Relaxed structures: Si3GeSn2

One point defect at a time was put into Si3GeSn2: Sn-on-Ge antisite; Si-on-Sn antisite (next to 3 Ge and 1 Si); Ge interstitial. The perfect cell has 24 atoms. Its lattice was held, and the atoms relaxed.

Si3GeSn2 (P3m1), relaxed in PBEsol (GPAW):
{"group": "P3m1", "cell": {"a": 4.128, "c": 10.164}, "sites": [["Ge", "1b", "1/3", "2/3", 0.9333], ["Si", "1a", 0, 0, 0.2358], ["Si", "1b", "1/3", "2/3", 0.1695], ["Si", "1c", "2/3", "1/3", 0.5829], ["Sn", "1a", 0, 0, 0.4919], ["Sn", "1c", "2/3", "1/3", 0.8367]]}

A neutral Sn-on-Ge antisite in Si3GeSn2 (P3m1), 24-atom cell, relaxed in PBEsol (GPAW):
{"group": "P3m1", "cell": {"a": 8.255, "c": 10.164}, "sites": [["Ge", "3d", 0, 0.5, 0.0662], ["Si", "1a", 0, 0, 0.8155], ["Si", "1b", "1/3", "2/3", 0.7679], ["Si", "1c", "2/3", "1/3", 0.4128], ["Si", "3d", 0.0003, 0.5002, 0.8305], ["Si", "3d", 0.168, 0.3361, 0.4211], ["Si", "3d", 0.336, 0.168, 0.7611], ["Sn", "1a", 0, 0, 0.065], ["Sn", "1b", "1/3", "2/3", 0.5146], ["Sn", "1c", "2/3", "1/3", 0.1611], ["Sn", "3d", 0.1729, 0.3457, 0.1693], ["Sn", "3d", 0.3361, 0.1681, 0.5061]]}

A neutral Si-on-Sn antisite (next to 3 Ge and 1 Si) in Si3GeSn2 (P3m1), 24-atom cell, relaxed in PBEsol (GPAW):
{"group": "P3m1", "cell": {"a": 8.255, "c": 10.164}, "sites": [["Ge", "1c", "2/3", "1/3", 0.0648], ["Ge", "3d", 0.1755, 0.351, 0.0737], ["Si", "1a", 0, 0, 0.7717], ["Si", "1b", "1/3", "2/3", 0.161], ["Si", "1b", "1/3", "2/3", 0.3969], ["Si", "1c", "2/3", "1/3", 0.8267], ["Si", "3d", 0.003, 0.5015, 0.7615], ["Si", "3d", 0.1685, 0.337, 0.8352], ["Si", "3d", 0.333, 0.1665, 0.4181], ["Sn", "1a", 0, 0, 0.5123], ["Sn", "3d", 0.0055, 0.5028, 0.5036], ["Sn", "3d", 0.3331, 0.1665, 0.1634]]}

A neutral Ge interstitial in Si3GeSn2 (P3m1), 24-atom cell, relaxed in PBEsol (GPAW):
25
Lattice="8.2551 0 0 -4.1275 7.1491 0 0 0 10.1638" pbc="T T T"
Ge 3.572 1.346 0.434
Ge -1.696 6.27 0.457
Ge 0.03 2.504 0.681
Ge 2.39 5.981 0.727
Sn 4.444 4.266 1.493
Sn 5.991 1.386 1.559
Sn 0.169 4.922 1.691
Sn 0.577 0.148 2.124
Ge 2.266 2.664 2.067
Si 4.23 4.9 4.134
Si 6.261 1.262 4.162
Si 2.135 1.371 4.217
Si 0.026 4.762 4.264
Sn 4.189 0.041 5.037
Sn 0.07 0.117 5.242
Sn -2.079 3.601 5.204
Sn 2.18 3.746 5.232
Si 0.037 7.09 7.632
Si 6.214 3.462 7.821
Si 2.122 3.597 7.811
Si -4.075 7.104 7.834
Si -1.998 5.865 8.301
Si 0.091 2.35 8.443
Si 4.095 2.265 8.408
Si 2.098 5.961 8.485
